Relaxed structures: Ba2OTe

In Ba2OTe, every O atom was replaced by S or Se. Each began in the structure of Ba2OTe, and the atoms and the lattice relaxed within its symmetry.

Ba2STe (P4/nmm), unstable to distortion according to a learned potential, relaxed in HSE06 (VASP):
{"group": "P4/nmm", "origin": 2, "cell": {"a": 5.567, "c": 11.024}, "sites": [["Ba", "2a", 0.25, 0.75, 0], ["Ba", "2c", 0.25, 0.25, 0.6334], ["S", "2c", 0.25, 0.25, 0.9001], ["Te", "2c", 0.25, 0.25, 0.3199]]}

Ba2STe (P4/nmm), unstable to distortion according to a learned potential, relaxed in PBEsol (VASP):
{"group": "P4/nmm", "origin": 2, "cell": {"a": 5.482, "c": 10.839}, "sites": [["Ba", "2a", 0.25, 0.75, 0], ["Ba", "2c", 0.25, 0.25, 0.6311], ["S", "2c", 0.25, 0.25, 0.8971], ["Te", "2c", 0.25, 0.25, 0.3138]]}

Ba2STe (P4/nmm), unstable to distortion according to a learned potential, relaxed in r2SCAN (VASP):
{"group": "P4/nmm", "origin": 2, "cell": {"a": 5.575, "c": 11.024}, "sites": [["Ba", "2a", 0.25, 0.75, 0], ["Ba", "2c", 0.25, 0.25, 0.6331], ["S", "2c", 0.25, 0.25, 0.8994], ["Te", "2c", 0.25, 0.25, 0.3175]]}

Ba2STe (P4/nmm), unstable to distortion according to a learned potential, relaxed in PBEsol+D3(BJ) (GPAW):
{"group": "P4/nmm", "origin": 2, "cell": {"a": 5.403, "c": 10.744}, "sites": [["Ba", "2a", 0.25, 0.75, 0], ["Ba", "2c", 0.25, 0.25, 0.6273], ["S", "2c", 0.25, 0.25, 0.8928], ["Te", "2c", 0.25, 0.25, 0.3094]]}

Ba2SeTe (P4/nmm), unstable to distortion according to a learned potential, relaxed in HSE06 (VASP):
{"group": "P4/nmm", "origin": 2, "cell": {"a": 5.703, "c": 11.412}, "sites": [["Ba", "2a", 0.25, 0.75, 0], ["Ba", "2c", 0.25, 0.25, 0.6254], ["Se", "2c", 0.25, 0.25, 0.8952], ["Te", "2c", 0.25, 0.25, 0.3274]]}

Ba2SeTe (P4/nmm), unstable to distortion according to a learned potential, relaxed in PBEsol (VASP):
{"group": "P4/nmm", "origin": 2, "cell": {"a": 5.608, "c": 11.24}, "sites": [["Ba", "2a", 0.25, 0.75, 0], ["Ba", "2c", 0.25, 0.25, 0.6231], ["Se", "2c", 0.25, 0.25, 0.8914], ["Te", "2c", 0.25, 0.25, 0.3218]]}

Ba2SeTe (P4/nmm), unstable to distortion according to a learned potential, relaxed in r2SCAN (VASP):
{"group": "P4/nmm", "origin": 2, "cell": {"a": 5.708, "c": 11.404}, "sites": [["Ba", "2a", 0.25, 0.75, 0], ["Ba", "2c", 0.25, 0.25, 0.6253], ["Se", "2c", 0.25, 0.25, 0.8945], ["Te", "2c", 0.25, 0.25, 0.3249]]}

Ba2SeTe (P4/nmm), unstable to distortion according to a learned potential, relaxed in PBEsol+D3(BJ) (GPAW):
{"group": "P4/nmm", "origin": 2, "cell": {"a": 5.507, "c": 11.151}, "sites": [["Ba", "2a", 0.25, 0.75, 0], ["Ba", "2c", 0.25, 0.25, 0.6194], ["Se", "2c", 0.25, 0.25, 0.8861], ["Te", "2c", 0.25, 0.25, 0.3168]]}
